Relaxed structures: ReSTe

In ReSTe, every Re atom was replaced by Sn or Ta. Each began in the structure of ReSTe, and the atoms and the lattice relaxed within its symmetry.

SnSTe (F-43m), relaxed in PBE (VASP):
{"group": "F-43m", "cell": {"a": 11.258}, "sites": [["S", "16e", 0.1145, 0.1145, 0.1145], ["Sn", "16e", 0.1179, 0.1179, 0.8821], ["Te", "16e", 0.1152, 0.1152, 0.6152]]}

SnSTe (F-43m), held on the lattice of ReSTe, relaxed in PBE (VASP):
{"group": "F-43m", "cell": {"a": 10.184}, "sites": [["S", "16e", 0.1308, 0.1308, 0.1308], ["Sn", "16e", 0.1187, 0.1187, 0.8813], ["Te", "16e", 0.1062, 0.1062, 0.6062]]}
